Relaxed structures: Ge2SbAlTe5

In Ge2SbAlTe5, every Al atom was replaced by Sc, Ga or In. Each began in the structure of Ge2SbAlTe5, and the atoms and the lattice relaxed within its symmetry.

Ge2SbScTe5 (P3m1), held on the lattice of Ge2SbAlTe5, relaxed in rVV10:
{"group": "P3m1", "cell": {"a": 4.253, "c": 17.106}, "sites": [["Ge", "1b", "1/3", "2/3", 0.8945], ["Ge", "1c", "2/3", "1/3", 0.1017], ["Sb", "1a", 0, 0, 0.6719], ["Sc", "1a", 0, 0, 0.3202], ["Te", "1a", 0, 0, 0.0083], ["Te", "1b", "1/3", "2/3", 0.2176], ["Te", "1b", "1/3", "2/3", 0.5721], ["Te", "1c", "2/3", "1/3", 0.4118], ["Te", "1c", "2/3", "1/3", 0.8019]]}
